Relaxed structures from a DFT study of F on O's site in Y2O3 (Ia-3)

They can include metastable forms and reference structures, such as a clean host or a free molecule. Learned potentials proposed many of the starting structures, and made any amorphous part.

A periodic cell (FO95Y64, atomic moments summing to 0.6 μB), relaxed in r2SCAN:
160
Lattice="-10.6087 -10.6087 0 -10.6087 0 -10.6087 0 -10.6087 -10.6087" pbc="T T T"
O -12.101 -11.987 -20.172
O -17.3 -16.907 -19.83
O -14.862 -14.415 -19.85
Y -13.599 -15.916 -18.562
Y -12.931 -10.613 -18.579
Y -15.911 -13.26 -18.227
Y -10.612 -7.959 -18.206
O -17.301 -14.804 -17.422
O -14.53 -11.652 -17.401
O -9.194 -9.56 -17.367
O -16.859 -19.855 -17.333
O -14.799 -17.421 -17.303
O -11.654 -12.12 -17.297
O -14.434 -14.547 -16.964
O -19.83 -17.311 -16.898
O -12.088 -9.256 -16.946
Y -18.381 -18.795 -16.112
Y -15.978 -15.977 -15.981
Y -10.622 -10.687 -15.995
Y -13.26 -18.23 -15.909
Y -10.612 -15.915 -15.911
Y -18.566 -13.601 -15.912
Y -13.289 -12.941 -15.911
O -14.431 -19.854 -14.86
O -12.103 -14.53 -14.865
O -9.107 -11.949 -14.868
O -14.419 -9.238 -14.872
O -17.424 -17.293 -14.794
O -11.65 -17.401 -14.532
O -16.965 -14.431 -14.541
O -14.865 -12.105 -14.534
O -6.732 -9.542 -14.467
F -9.622 -9.09 -14.549
O -11.642 -6.83 -14.517
O -14.548 -16.971 -14.427
O -19.852 -14.868 -14.41
O -9.232 -14.855 -14.418
O -11.973 -11.639 -14.437
Y -15.92 -18.564 -13.597
Y -10.611 -13.264 -13.596
Y -18.225 -15.898 -13.252
Y -12.929 -15.919 -13.266
Y -13.606 -10.611 -13.26
Y -2.993 -10.611 -13.259
Y -12.922 -5.3 -13.258
Y -8.241 -10.647 -13.241
Y -10.612 -18.564 -12.916
Y -15.916 -13.269 -12.923
Y -5.292 -13.273 -12.919
Y -10.664 -7.901 -12.841
O -11.989 -20.176 -12.097
O -9.233 -16.953 -12.105
O -14.536 -14.872 -12.1
O -17.289 -11.652 -12.102
O -6.675 -11.652 -12.111
O -11.987 -9.56 -12.097
O -9.243 -6.34 -12.087
O -11.649 -14.42 -11.984
O -20.177 -12.102 -11.98
O -9.546 -12.105 -11.987
O -14.869 -9.118 -11.989
O -4.267 -9.12 -11.981
O -6.351 -6.8 -11.968
O -11.648 -3.815 -11.981
O -6.79 -14.53 -11.671
O -14.416 -11.988 -11.653
O -9.114 -9.225 -11.729
O -12.105 -17.29 -11.649
O -17.403 -14.53 -11.643
O -3.811 -11.987 -11.647
O -12.103 -6.684 -11.631
Y -10.604 -21.21 -10.605
Y -7.955 -18.214 -10.619
Y -10.596 -15.917 -10.592
Y -13.26 -13.609 -10.605
Y -18.559 -12.912 -10.612
Y -7.954 -12.947 -10.59
Y -15.91 -10.599 -10.597
Y -10.606 -10.619 -10.606
Y -5.298 -10.613 -10.601
Y -13.292 -8.311 -10.576
Y -2.653 -8.299 -10.611
Y -7.954 -7.614 -10.61
Y -10.605 -5.289 -10.591
Y -5.304 -5.305 -10.608
Y -13.26 -2.994 -10.607
O -9.1 -14.554 -9.552
O -12.091 -11.99 -9.571
O -17.417 -9.223 -9.568
O -6.809 -9.237 -9.576
O -14.425 -6.675 -9.567
O -3.816 -6.689 -9.564
O -9.109 -3.925 -9.562
O -9.563 -17.426 -9.215
O -14.869 -14.426 -9.229
O -16.951 -12.108 -9.231
O -6.348 -12.102 -9.236
O -11.644 -9.121 -9.234
O -1.055 -9.121 -9.223
O -9.567 -6.803 -9.232
O -11.985 -14.876 -9.11
O -9.227 -11.657 -9.12
O -14.54 -9.564 -9.107
O -3.933 -9.569 -9.112
O -6.689 -6.35 -9.115
O -11.982 -4.258 -9.113
O -9.232 -1.046 -9.108
Y -10.592 -13.283 -8.295
Y -5.313 -7.956 -8.303
Y -15.977 -7.891 -8.268
Y -10.603 -2.662 -8.313
Y -18.2 -10.629 -7.963
Y -12.923 -10.612 -7.956
Y -7.614 -10.612 -7.955
Y -8.3 -5.311 -7.951
Y -2.998 -5.312 -7.957
Y -8.25 -15.991 -7.897
Y -10.61 -7.96 -7.609
Y -5.299 -2.665 -7.611
O -14.526 -11.677 -6.793
O -9.23 -9.568 -6.8
O -1.403 -6.362 -6.79
O -11.967 -6.343 -6.798
O -6.684 -4.275 -6.795
O -9.565 -14.439 -6.671
O -11.643 -12.111 -6.684
O -6.348 -9.116 -6.687
O -4.267 -6.811 -6.682
O -9.566 -3.805 -6.681
O -6.801 -11.971 -6.345
O -12.101 -9.238 -6.348
O -9.114 -6.682 -6.344
O -3.808 -3.939 -6.346
O -6.796 -1.413 -6.347
Y -13.252 -12.925 -5.307
Y -10.609 -10.613 -5.306
Y -5.309 -10.611 -5.305
Y -7.958 -8.304 -5.306
Y -2.657 -7.623 -5.303
Y -5.302 -5.312 -5.306
Y -0.017 -5.295 -5.302
Y -7.951 -3.005 -5.305
Y -5.296 -0.038 -5.295
O -9.117 -11.985 -4.256
O -6.798 -6.685 -4.27
O -1.509 -3.932 -4.242
O -9.568 -9.114 -3.928
O -6.343 -3.813 -3.931
O -4.245 -1.515 -3.916
O -11.985 -11.653 -3.811
O -6.685 -9.568 -3.813
O -3.917 -6.354 -3.813
Y -10.608 -13.259 -2.99
Y -5.306 -7.962 -3.002
Y -8.302 -10.609 -2.651
Y -7.612 -5.306 -2.657
O -3.912 -4.253 -1.51
O -6.345 -6.798 -1.409
O -9.121 -9.231 -1.05
Y -5.296 -5.304 -0.021

A periodic cell (FO47Y32, charge -1), relaxed in r2SCAN:
80
Lattice="0 0 -10.6087 0 10.6087 0 10.6087 0 0" pbc="T T T"
Y 10.573 5.316 -10.574
O 3.79 1.378 -9.573
O 6.781 3.921 -9.589
O 1.462 6.705 -9.57
O 9.089 9.227 -9.579
O 6.327 6.78 -9.253
O 4.236 9.116 -9.25
O 9.545 1.487 -9.222
O 1.013 3.808 -9.22
O 6.663 1.033 -9.148
O 3.913 4.269 -9.144
O 9.196 6.362 -9.103
O 1.351 9.578 -9.102
Y 5.29 2.653 -8.316
Y 10.594 7.937 -8.309
Y 2.302 5.325 -7.984
Y 7.616 5.275 -7.97
Y 8.253 10.593 -7.987
Y 2.986 0.001 -7.948
Y -0.001 2.631 -7.604
Y 5.285 7.942 -7.644
O 9.237 4.22 -6.783
O 3.93 6.338 -6.814
O 6.664 9.528 -6.818
O 1.385 1.048 -6.694
O 4.317 1.433 -6.721
O 6.357 3.795 -6.705
O 1.032 6.788 -6.68
O 9.511 9.063 -6.719
O 9.096 1.324 -6.362
O 1.524 3.931 -6.442
O 6.802 6.666 -6.401
O 3.791 9.202 -6.373
Y 2.717 2.482 -5.352
Y 10.554 10.471 -5.408
Y 7.936 2.959 -5.309
Y 5.347 5.325 -5.316
Y 2.64 7.593 -5.311
Y 7.924 8.243 -5.31
Y 5.275 10.575 -5.32
Y 0.06 5.192 -5.226
O 6.774 1.341 -4.272
O 3.95 3.932 -4.348
O 9.11 6.633 -4.263
O 1.497 9.237 -4.29
O 3.881 1.003 -3.862
O 9.462 3.771 -3.899
O 4.244 6.769 -3.94
O 6.322 9.072 -3.938
O 9.176 9.476 -3.857
O 6.678 4.242 -3.813
O 1.371 6.389 -3.804
F 0.342 0.973 -3.58
Y 5.282 2.625 -3.02
Y 10.591 7.944 -3
Y 2.293 0.019 -2.657
Y 2.92 5.177 -2.733
Y 8.273 5.295 -2.656
Y 7.621 10.591 -2.664
Y 0.073 2.779 -2.323
Y 5.254 7.933 -2.322
O 9.182 1.032 -1.46
O 6.653 6.349 -1.513
O 3.885 9.58 -1.515
O 6.324 1.479 -1.398
O 4.259 3.794 -1.403
O 1.37 4.364 -1.351
O 9.534 6.809 -1.374
O 1.024 9.122 -1.39
O 3.772 6.672 -1.056
O 6.758 9.223 -1.057
O 1.473 1.396 -1.037
O 9.119 3.934 -1.039
Y 5.276 0.007 -0.022
Y 10.579 0.016 -0.028
Y 7.951 2.297 -0.025
Y 2.631 3.01 -0.007
Y 5.27 5.301 -0.037
Y 7.926 7.616 -0.012
Y 2.624 8.295 -0.021

A periodic cell (FO47Y32, charge +1), relaxed in HSE06:
80
Lattice="0 0 -10.6087 0 10.6087 0 10.6087 0 0" pbc="T T T"
Y 7.944 2.294 -10.604
Y 0.006 5.32 -10.595
Y 2.658 8.289 -10.597
Y 5.312 10.606 -10.607
O 3.805 1.376 -9.578
O 6.798 3.919 -9.573
O 1.493 6.685 -9.562
O 9.12 9.231 -9.572
O 9.569 1.486 -9.233
O 1.045 3.807 -9.232
O 6.351 6.792 -9.233
O 4.26 9.117 -9.234
O 6.684 1.042 -9.127
O 3.921 4.257 -9.125
O 9.229 6.347 -9.118
O 1.377 9.574 -9.117
Y 5.312 2.661 -8.325
Y 0.002 7.945 -8.321
Y 2.309 5.306 -7.959
Y 7.61 5.298 -7.96
Y 3.004 10.598 -7.971
Y 8.291 10.608 -7.975
Y 0.001 2.651 -7.611
Y 5.301 7.949 -7.618
O 9.232 4.248 -6.789
O 3.924 6.348 -6.794
O 6.684 9.559 -6.799
O 1.394 1.045 -6.746
O 4.273 1.501 -6.702
O 6.346 3.809 -6.69
O 1.041 6.8 -6.686
O 9.56 9.101 -6.698
O 6.796 6.683 -6.354
O 3.812 9.233 -6.354
O 9.131 1.358 -6.345
O 1.499 3.919 -6.35
Y 2.743 2.338 -5.387
Y 10.57 10.514 -5.392
Y 7.947 2.99 -5.31
Y 0.004 5.31 -5.308
Y 5.315 5.311 -5.308
Y 2.657 7.609 -5.311
Y 7.937 8.292 -5.304
Y 5.311 10.596 -5.314
O 6.776 1.374 -4.261
O 3.819 3.931 -4.274
O 9.116 6.679 -4.262
O 1.494 9.273 -4.256
F 1.01 1.53 -3.948
O 9.594 3.78 -3.92
O 4.263 6.799 -3.928
O 6.344 9.117 -3.929
O 3.865 1.061 -3.842
O 6.695 4.254 -3.816
O 1.38 6.366 -3.816
O 9.238 9.574 -3.834
Y 5.3 2.657 -3.004
Y 10.605 7.954 -2.994
Y 3.002 5.318 -2.654
Y 8.299 5.316 -2.657
Y 7.605 10.606 -2.655
Y 2.358 10.548 -2.607
Y 5.319 7.941 -2.306
Y 10.551 2.718 -2.224
O 9.227 1.055 -1.499
O 1.371 4.272 -1.49
O 6.689 6.341 -1.494
O 3.931 9.556 -1.495
O 6.342 1.487 -1.388
O 4.254 3.818 -1.391
O 9.566 6.795 -1.381
O 1.059 9.11 -1.377
O 1.488 1.385 -1.122
O 9.12 3.926 -1.037
O 3.82 6.686 -1.045
O 6.794 9.227 -1.048
Y 2.657 3.003 -0.009
Y 5.304 5.303 -0.001
Y 7.956 7.609 -0.004
Y 10.605 10.604 -0.006

A periodic cell (FO47Y32, net moment 1 μB), relaxed in HSE06:
80
Lattice="0 0 -10.6087 0 10.6087 0 10.6087 0 0" pbc="T T T"
Y 5.312 0.011 -10.595
Y 7.924 2.301 -10.581
Y 0.017 5.323 -10.578
Y 2.66 8.283 -10.599
O 3.793 1.388 -9.581
O 6.784 3.931 -9.569
O 1.507 6.676 -9.557
O 9.128 9.231 -9.572
O 9.56 1.484 -9.228
O 1.045 3.796 -9.218
O 3.913 4.315 -9.235
O 6.359 6.799 -9.243
O 4.263 9.118 -9.239
O 6.675 1.044 -9.116
O 9.237 6.352 -9.115
O 1.381 9.564 -9.121
Y 5.229 2.725 -8.272
Y 0.023 7.931 -8.313
Y 7.616 5.298 -7.959
Y 3.017 10.591 -7.966
Y 8.282 10.606 -7.975
Y 2.361 5.221 -7.895
Y 10.605 2.651 -7.594
Y 5.31 7.949 -7.62
O 1.415 1.052 -6.759
O 9.222 4.255 -6.788
O 3.916 6.407 -6.81
O 6.697 9.543 -6.79
O 4.356 1.365 -6.73
O 6.414 3.793 -6.696
O 1.044 6.786 -6.676
O 9.572 9.098 -6.695
O 6.786 6.667 -6.362
O 9.133 1.352 -6.344
O 1.388 3.912 -6.291
O 3.813 9.215 -6.349
Y 2.835 2.422 -5.51
Y 5.246 5.242 -5.376
Y 10.589 10.527 -5.393
Y 7.952 2.985 -5.301
Y 10.591 5.315 -5.303
Y 2.657 7.612 -5.31
Y 7.936 8.277 -5.308
Y 5.306 10.574 -5.301
O 6.784 1.364 -4.254
O 1.495 9.277 -4.256
O 3.802 3.928 -4.205
O 9.101 6.688 -4.241
O 3.871 1.069 -3.863
F 0.977 1.524 -3.94
O 9.574 3.791 -3.902
O 4.252 6.789 -3.939
O 6.368 9.1 -3.919
O 6.68 4.243 -3.825
O 1.368 6.374 -3.807
O 9.243 9.58 -3.835
Y 5.295 2.653 -3
Y 10.606 7.961 -2.99
Y 7.611 0.001 -2.653
Y 2.995 5.319 -2.655
Y 8.286 5.311 -2.658
Y 2.363 10.573 -2.63
Y 5.313 7.942 -2.32
Y 10.545 2.719 -2.223
O 9.224 1.054 -1.485
O 1.364 4.275 -1.481
O 6.697 6.362 -1.51
O 3.93 9.57 -1.505
O 6.342 1.489 -1.38
O 4.26 3.818 -1.398
O 9.571 6.797 -1.376
O 1.06 9.118 -1.377
O 1.484 1.389 -1.129
O 3.824 6.699 -1.062
O 9.113 3.929 -1.023
O 6.796 9.233 -1.046
Y 0.004 0 0.001
Y 2.658 3.013 -0.015
Y 5.313 5.309 -0.025
Y 7.96 7.615 -0.002

A periodic cell (FO47Y32, charge -1), relaxed in HSE06:
80
Lattice="0 0 -10.6087 0 10.6087 0 10.6087 0 0" pbc="T T T"
Y 10.593 5.32 -10.571
Y 2.654 8.284 -10.601
O 3.811 1.38 -9.576
O 6.811 3.921 -9.594
O 9.113 9.233 -9.582
O 1.477 6.705 -9.545
O 9.556 1.485 -9.245
O 1.031 3.803 -9.226
O 6.343 6.787 -9.246
O 4.257 9.13 -9.235
O 6.684 1.041 -9.149
O 3.931 4.259 -9.142
O 9.216 6.373 -9.101
O 1.368 9.586 -9.103
Y 5.308 2.657 -8.317
Y 0.006 7.939 -8.303
Y 2.315 5.311 -7.97
Y 7.631 5.287 -7.965
Y 8.274 10.598 -7.993
Y 2.996 0.028 -7.942
Y 0.004 2.642 -7.621
Y 5.303 7.954 -7.634
O 9.249 4.212 -6.788
O 3.941 6.359 -6.817
O 6.673 9.559 -6.807
O 1.368 1.038 -6.723
O 4.288 1.494 -6.707
O 6.373 3.817 -6.718
O 1.067 6.786 -6.674
O 9.522 9.07 -6.716
O 1.528 3.907 -6.467
O 9.107 1.328 -6.366
O 6.818 6.686 -6.391
O 3.806 9.231 -6.369
Y 10.559 10.475 -5.417
Y 5.274 0.006 -5.326
Y 7.947 2.979 -5.318
Y 5.345 5.321 -5.322
Y 2.657 7.611 -5.309
Y 7.933 8.262 -5.302
Y 2.607 2.434 -5.229
Y 0.115 5.174 -5.191
O 3.99 3.896 -4.394
O 6.766 1.361 -4.275
O 1.494 9.259 -4.272
O 9.122 6.659 -4.24
F 0.826 1.269 -3.898
O 9.459 3.764 -3.908
O 4.256 6.767 -3.949
O 6.328 9.095 -3.938
O 9.212 9.542 -3.856
O 3.853 1.031 -3.834
O 6.693 4.261 -3.82
O 1.388 6.454 -3.801
Y 5.3 2.648 -3.031
Y 10.598 7.951 -2.997
Y 2.897 5.139 -2.785
Y 8.288 5.301 -2.661
Y 7.608 10.603 -2.668
Y 2.337 10.559 -2.611
Y 0.111 2.827 -2.334
Y 5.27 7.911 -2.317
O 9.225 1.022 -1.512
O 6.677 6.349 -1.504
O 3.916 9.558 -1.495
O 6.348 1.479 -1.4
O 4.262 3.803 -1.419
O 9.549 6.812 -1.368
O 1.051 9.118 -1.374
O 1.395 4.371 -1.323
O 1.494 1.398 -1.094
O 6.778 9.222 -1.057
O 9.147 3.943 -1.048
O 3.816 6.695 -1.019
Y 5.304 0.003 -0.011
Y 10.595 0.018 -0.031
Y 7.976 2.304 -0.046
Y 2.655 3.018 -0.01
Y 5.283 5.306 -0.038
Y 7.942 7.614 -0.008

A periodic cell (FO47Y32, net moment 1 μB), relaxed in HSE06:
80
Lattice="0 0 -10.6087 0 10.6087 0 10.6087 0 0" pbc="T T T"
Y 7.935 2.302 -10.605
Y 0.005 5.342 -10.577
Y 7.972 7.614 -10.59
Y 2.659 8.299 -10.603
Y 5.299 10.607 -10.589
O 3.793 1.367 -9.573
O 6.793 3.924 -9.569
O 1.51 6.698 -9.558
O 9.137 9.243 -9.576
O 9.559 1.496 -9.248
O 1.043 3.811 -9.239
O 6.356 6.79 -9.231
O 4.256 9.104 -9.219
O 1.389 9.621 -9.229
O 6.68 1.044 -9.126
O 3.921 4.25 -9.129
O 9.239 6.354 -9.105
Y 5.294 2.645 -8.322
Y 0.087 8.019 -8.261
Y 2.298 5.296 -7.957
Y 7.619 5.306 -7.956
Y 8.286 10.601 -7.97
Y 2.94 10.516 -7.898
Y 10.604 2.65 -7.611
Y 5.308 7.952 -7.606
O 1.402 1.12 -6.759
O 9.22 4.235 -6.785
O 3.908 6.354 -6.807
O 6.679 9.572 -6.795
O 4.273 1.488 -6.693
O 6.341 3.801 -6.688
O 0.996 6.688 -6.697
O 9.459 9.063 -6.718
O 9.143 1.342 -6.367
O 1.498 3.914 -6.34
O 6.789 6.678 -6.35
O 3.91 9.225 -6.308
Y 0.061 10.411 -5.495
Y 2.744 2.344 -5.389
Y 2.581 7.669 -5.394
Y 7.957 2.972 -5.315
Y 5.298 5.326 -5.309
Y 10.604 5.291 -5.303
Y 7.936 8.29 -5.297
Y 5.326 10.602 -5.304
O 3.82 3.937 -4.272
O 9.104 6.665 -4.251
O 6.789 1.384 -4.248
O 1.514 9.275 -4.182
F 1.03 1.523 -3.958
O 9.58 3.768 -3.913
O 4.26 6.811 -3.936
O 6.355 9.126 -3.914
O 3.874 1.075 -3.83
O 6.69 4.257 -3.82
O 1.371 6.371 -3.832
O 9.251 9.554 -3.847
Y 5.304 2.662 -2.996
Y 10.607 7.959 -2.993
Y 2.998 5.337 -2.674
Y 8.293 5.311 -2.653
Y 7.622 10.605 -2.664
Y 2.366 10.556 -2.598
Y 5.316 7.945 -2.312
Y 10.553 2.722 -2.231
O 9.22 1.072 -1.51
O 1.369 4.285 -1.492
O 6.69 6.345 -1.491
O 3.939 9.559 -1.487
O 6.337 1.485 -1.382
O 4.253 3.825 -1.391
O 9.564 6.798 -1.377
O 1.054 9.111 -1.384
O 1.481 1.401 -1.135
O 3.821 6.688 -1.055
O 9.123 3.932 -1.03
O 6.804 9.231 -1.042
Y 10.6 0.002 -0.026
Y 2.658 2.995 -0.007
Y 5.302 5.309 0.001

A periodic cell (FO47Y32, charge +1), relaxed in DD-RSH-CAM:
80
Lattice="0 0 -10.6087 0 10.6087 0 10.6087 0 0" pbc="T T T"
Y 7.943 2.291 -10.603
Y 0.006 5.321 -10.594
Y 2.658 8.29 -10.596
Y 5.311 10.606 -10.608
O 3.812 1.379 -9.575
O 6.79 3.915 -9.57
O 1.484 6.689 -9.559
O 9.127 9.227 -9.568
O 9.566 1.478 -9.229
O 1.049 3.816 -9.228
O 6.354 6.784 -9.229
O 4.257 9.124 -9.231
O 6.688 1.044 -9.135
O 3.919 4.254 -9.132
O 9.226 6.351 -9.127
O 1.38 9.571 -9.125
Y 5.311 2.66 -8.327
Y 0.001 7.945 -8.323
Y 8.293 -0.001 -7.975
Y 2.307 5.307 -7.96
Y 7.607 5.298 -7.96
Y 3.008 10.597 -7.971
Y 0 2.653 -7.609
Y 5.3 7.949 -7.616
O 9.229 4.245 -6.78
O 3.921 6.351 -6.787
O 6.687 9.556 -6.792
O 1.397 1.047 -6.737
O 4.267 1.495 -6.705
O 6.348 3.817 -6.694
O 1.044 6.792 -6.689
O 9.56 9.112 -6.7
O 1.493 3.914 -6.354
O 6.788 6.687 -6.357
O 3.82 9.229 -6.357
O 9.14 1.362 -6.348
Y 2.744 2.336 -5.388
Y 10.569 10.516 -5.391
Y 7.946 2.993 -5.31
Y 0.005 5.31 -5.308
Y 5.314 5.311 -5.309
Y 2.658 7.605 -5.312
Y 7.937 8.294 -5.305
Y 5.313 10.597 -5.317
O 6.768 1.377 -4.258
O 3.827 3.926 -4.272
O 9.123 6.682 -4.259
O 1.485 9.27 -4.251
F 1.017 1.518 -3.942
O 9.59 3.789 -3.914
O 4.26 6.791 -3.924
O 6.347 9.125 -3.927
O 3.86 1.063 -3.849
O 6.699 4.252 -3.824
O 1.384 6.37 -3.824
O 9.235 9.57 -3.842
Y 5.301 2.658 -3.006
Y 10.604 7.951 -2.996
Y 3.006 5.318 -2.654
Y 8.3 5.318 -2.656
Y 7.602 10.605 -2.655
Y 2.357 10.546 -2.605
Y 5.318 7.941 -2.304
Y 10.552 2.718 -2.223
O 9.225 1.059 -1.491
O 1.374 4.268 -1.482
O 6.692 6.345 -1.487
O 3.925 9.554 -1.489
O 6.345 1.479 -1.391
O 4.251 3.825 -1.395
O 9.563 6.787 -1.384
O 1.062 9.118 -1.381
O 1.48 1.387 -1.126
O 6.785 9.223 -1.051
O 9.128 3.922 -1.04
O 3.828 6.69 -1.048
Y 2.658 3.007 -0.009
Y 5.304 5.303 -0.001
Y 7.955 7.606 -0.004
Y 10.603 10.603 -0.005

A periodic cell (FO47Y32, net moment 1 μB), relaxed in DD-RSH-CAM:
80
Lattice="0 0 -10.6087 0 10.6087 0 10.6087 0 0" pbc="T T T"
Y 5.311 0.012 -10.596
Y 7.924 2.297 -10.581
Y 0.018 5.322 -10.578
Y 2.659 8.287 -10.598
O 3.8 1.392 -9.577
O 6.776 3.926 -9.566
O 1.5 6.68 -9.554
O 9.135 9.227 -9.569
O 9.558 1.477 -9.224
O 1.048 3.803 -9.214
O 3.909 4.312 -9.244
O 6.362 6.792 -9.239
O 4.26 9.126 -9.235
O 6.679 1.046 -9.123
O 9.232 6.354 -9.122
O 1.385 9.562 -9.128
Y 5.227 2.726 -8.272
Y 0.023 7.931 -8.317
Y 7.611 5.297 -7.959
Y 3.02 10.591 -7.965
Y 8.287 10.607 -7.974
Y 2.36 5.22 -7.894
Y 10.604 2.652 -7.591
Y 5.31 7.949 -7.616
O 1.419 1.055 -6.752
O 9.218 4.253 -6.78
O 3.912 6.412 -6.804
O 6.702 9.54 -6.784
O 4.353 1.356 -6.733
O 6.419 3.799 -6.7
O 1.047 6.779 -6.681
O 9.571 9.107 -6.698
O 6.779 6.671 -6.364
O 3.821 9.21 -6.351
O 9.14 1.357 -6.345
O 1.378 3.908 -6.293
Y 2.836 2.422 -5.512
Y 5.243 5.239 -5.379
Y 10.59 10.53 -5.391
Y 7.952 2.99 -5.301
Y 10.59 5.316 -5.302
Y 2.657 7.608 -5.311
Y 7.936 8.281 -5.308
Y 5.307 10.574 -5.302
O 6.776 1.369 -4.251
O 1.488 9.272 -4.253
O 3.808 3.924 -4.199
O 9.108 6.692 -4.239
O 3.867 1.072 -3.87
F 0.982 1.514 -3.933
O 9.572 3.798 -3.897
O 4.25 6.783 -3.935
O 6.37 9.106 -3.915
O 6.684 4.241 -3.832
O 1.372 6.376 -3.814
O 9.238 9.578 -3.842
Y 5.294 2.654 -3.005
Y 10.606 7.961 -2.994
Y 7.606 0 -2.653
Y 3 5.321 -2.654
Y 8.29 5.311 -2.658
Y 2.358 10.573 -2.631
Y 5.313 7.942 -2.315
Y 10.547 2.717 -2.221
O 9.219 1.057 -1.478
O 1.368 4.272 -1.475
O 6.701 6.365 -1.503
O 3.924 9.568 -1.499
O 6.345 1.482 -1.384
O 4.257 3.825 -1.402
O 9.569 6.79 -1.38
O 1.063 9.125 -1.382
O 1.478 1.392 -1.133
O 3.831 6.704 -1.063
O 9.121 3.924 -1.027
O 6.788 9.228 -1.048
Y 0.004 0 0
Y 2.659 3.016 -0.015
Y 5.313 5.309 -0.025
Y 7.96 7.611 -0.002

A periodic cell (FO47Y32, charge -1), relaxed in DD-RSH-CAM:
80
Lattice="0 0 -10.6087 0 10.6087 0 10.6087 0 0" pbc="T T T"
Y 10.596 5.318 -10.575
Y 2.654 8.289 -10.599
O 3.819 1.382 -9.574
O 6.804 3.917 -9.591
O 9.119 9.228 -9.577
O 1.469 6.708 -9.545
O 6.69 1.04 -9.155
O 9.555 1.476 -9.242
O 1.033 3.811 -9.224
O 6.348 6.781 -9.241
O 4.255 9.136 -9.23
O 3.928 4.255 -9.149
O 9.215 6.373 -9.108
O 1.371 9.582 -9.109
Y 5.311 2.656 -8.324
Y 0.005 7.938 -8.305
Y 2.311 5.312 -7.972
Y 7.628 5.288 -7.965
Y 8.28 10.599 -7.992
Y 3 0.026 -7.941
Y 0.004 2.644 -7.62
Y 5.304 7.954 -7.629
O 9.245 4.205 -6.784
O 3.938 6.362 -6.811
O 6.679 9.555 -6.802
O 1.37 1.042 -6.716
O 4.296 1.48 -6.719
O 6.375 3.825 -6.721
O 1.074 6.782 -6.68
O 9.528 9.082 -6.715
O 1.523 3.907 -6.475
O 9.114 1.333 -6.368
O 6.812 6.689 -6.39
O 3.816 9.229 -6.371
Y 10.558 10.483 -5.41
Y 5.275 0.005 -5.326
Y 7.947 2.985 -5.317
Y 5.342 5.32 -5.32
Y 2.656 7.61 -5.31
Y 7.935 8.266 -5.303
Y 2.619 2.439 -5.241
Y 0.112 5.175 -5.195
O 3.996 3.896 -4.389
O 6.758 1.365 -4.271
O 1.485 9.255 -4.269
O 9.126 6.664 -4.233
F 0.837 1.255 -3.891
O 9.453 3.775 -3.906
O 4.252 6.763 -3.946
O 6.332 9.101 -3.936
O 9.208 9.54 -3.862
O 3.85 1.036 -3.842
O 6.696 4.26 -3.827
O 1.388 6.457 -3.811
Y 5.301 2.652 -3.032
Y 10.598 7.949 -3.003
Y 2.895 5.145 -2.78
Y 8.288 5.302 -2.662
Y 7.6 10.601 -2.667
Y 2.335 10.556 -2.613
Y 0.103 2.82 -2.334
Y 5.27 7.909 -2.313
O 9.212 1.014 -1.497
O 6.679 6.351 -1.496
O 3.911 9.558 -1.49
O 6.349 1.472 -1.402
O 4.255 3.811 -1.421
O 9.546 6.805 -1.373
O 1.054 9.124 -1.378
O 1.392 4.36 -1.32
O 1.486 1.397 -1.1
O 9.151 3.94 -1.052
O 6.769 9.216 -1.058
O 3.83 6.708 -1.008
Y 5.304 0.001 -0.01
Y 10.595 0.017 -0.031
Y 7.977 2.3 -0.044
Y 2.652 3.02 -0.01
Y 5.282 5.305 -0.037
Y 7.943 7.609 -0.008

A periodic cell (FO47Y32, net moment 1 μB), relaxed in DD-RSH-CAM:
80
Lattice="0 0 -10.6087 0 10.6087 0 10.6087 0 0" pbc="T T T"
Y 7.935 2.3 -10.604
Y 0.005 5.342 -10.577
Y 7.972 7.612 -10.59
Y 2.658 8.301 -10.602
Y 5.298 10.607 -10.59
O 3.804 1.374 -9.575
O 6.784 3.919 -9.566
O 1.5 6.701 -9.556
O 9.144 9.239 -9.573
O 9.556 1.488 -9.244
O 1.047 3.82 -9.235
O 6.359 6.782 -9.228
O 4.253 9.112 -9.217
O 1.391 9.615 -9.235
O 6.683 1.046 -9.134
O 3.919 4.247 -9.137
O 9.232 6.352 -9.117
Y 5.294 2.644 -8.323
Y 0.082 8.015 -8.26
Y 2.296 5.298 -7.957
Y 7.615 5.306 -7.955
Y 8.288 10.6 -7.969
Y 2.941 10.518 -7.901
Y 10.605 2.65 -7.608
Y 5.307 7.953 -7.604
O 9.217 4.232 -6.777
O 3.906 6.357 -6.799
O 6.682 9.569 -6.789
O 1.403 1.122 -6.749
O 4.267 1.482 -6.695
O 6.345 3.809 -6.691
O 1.002 6.681 -6.699
O 9.46 9.075 -6.718
O 9.149 1.347 -6.372
O 6.78 6.682 -6.352
O 1.493 3.91 -6.343
O 3.917 9.223 -6.314
Y 0.058 10.415 -5.492
Y 2.745 2.343 -5.392
Y 2.584 7.668 -5.392
Y 7.957 2.977 -5.313
Y 5.298 5.325 -5.31
Y 10.606 5.293 -5.305
Y 7.938 8.294 -5.301
Y 5.325 10.6 -5.307
O 3.828 3.933 -4.271
O 6.779 1.387 -4.248
O 9.113 6.669 -4.247
O 1.503 9.275 -4.177
F 1.041 1.515 -3.951
O 9.579 3.778 -3.908
O 4.262 6.799 -3.929
O 6.359 9.133 -3.912
O 9.247 9.547 -3.851
O 3.868 1.077 -3.837
O 6.694 4.255 -3.826
O 1.375 6.375 -3.84
Y 5.304 2.663 -2.999
Y 0 7.957 -2.995
Y 3.001 5.336 -2.674
Y 8.295 5.314 -2.653
Y 7.617 10.607 -2.664
Y 2.364 10.552 -2.597
Y 5.316 7.946 -2.309
Y 10.552 2.722 -2.229
O 9.218 1.074 -1.5
O 1.371 4.28 -1.485
O 6.694 6.349 -1.484
O 3.932 9.557 -1.481
O 6.34 1.479 -1.386
O 4.251 3.832 -1.395
O 9.561 6.79 -1.38
O 1.057 9.118 -1.387
O 1.474 1.402 -1.14
O 3.829 6.691 -1.058
O 9.13 3.928 -1.034
O 6.797 9.229 -1.046
Y 10.601 0 -0.022
Y 2.658 2.999 -0.008
Y 5.302 5.309 0
